Co2CuAl4 (C2/m)

This crystal was modelled from Ni2CuAl4 (C2/m; itself made from Al by substitution) by replacing Ni by Co.

The geometry is from r2SCAN (our DFT code, 500 eV cutoff) under symmetry constraints. Values from the hybrid HSEsol (our DFT code) and PBEsol (our DFT code) follow a separate relaxation.

Computing times, on virtual CPUs of a shared AMD EPYC server
Method | k-points | One run
r2SCAN (our DFT code) | 15×15×6 | 1.7 min on 4 CPUs
PBEsol (our DFT code) | 15×15×6 | 3 min on 2 CPUs
r2SCAN (our DFT code, second run) | 15×15×6 | 1.8 min on 2 CPUs
MS-B86bl (VASP) | 15×15×6 | not given
HSEsol (our DFT code) | 12×12×5 | 87 s on 12 CPUs
PBEsol+DMFT (w2dynamics) | 14×14×6 | not given
One run is the wall time to compute the 7-atom cell from scratch, at fixed geometry with those k-points, plus any analysis of its bands, orbitals and charges, which differs between methods. DMFT's k-points and times are for primitive cells, which can have fewer atoms, and one run covers its bands and all the iterations of its loop.

r2SCAN tends to overstate a metal's moments. HSEsol tends to make a metal's bands too wide and its moments too large, so a GGA is often nearer to measurement. HSEsol is HSE06's screened hybrid on PBEsol in place of PBE. Bulk Co2CuAl4 was computed with parallel spins. At its relaxed geometry under PBEsol, one antiparallel start ends within 15 meV per magnetic atom, so the true order is left open. That test may not hold for r2SCAN, which finds much larger moments.

The crystal is monoclinic, C2/m (No. 12), with a = 10.314 Å, b = 2.752 Å, c = 6.655 Å, β = 91.9°. Its sites are Al 4i (0.1079, 0, 0.886), 4i (0.6272, 0, 0.252); Co 4i (0.3068, 0, 0.377); Cu 2c (0, 0, 1/2).

Property | r2SCAN | HSEsol | PBEsol
Formation energy (eV/atom) | −0.123 | n/a | −0.173
Spin moment per atom (μB) | 0.32 | 0.41 | 0.10
Volume per atom (Å³) | 13.49 | n/a | 13.37
Bulk modulus (GPa) | 111 | n/a | 118

It has no band gap in r2SCAN, and the states at the Fermi level are mainly Co d and Al p. It has none in HSEsol either. The hybrid HSE06 in our DFT code has no result, as it relaxes the crystal to another structure. The force field EAM has no result, as it relaxes the parent to another structure. Dynamical mean-field theory (PBEsol+DMFT in w2dynamics; U = 7.3 eV and J = 0.88 eV on Co d) describes the paramagnet at 600 K. Such results depend on U and J. The paramagnet is a Fermi liquid. It has a mass enhancement of 1.5 and no large unscreened d moment.

At 0 K, PBEsol finds no imaginary vibration at the zone centre, though the machine-learned potential PET-OMat-S finds it unstable, with imaginary vibration in a supercell of 56 atoms (down to 35i cm⁻¹).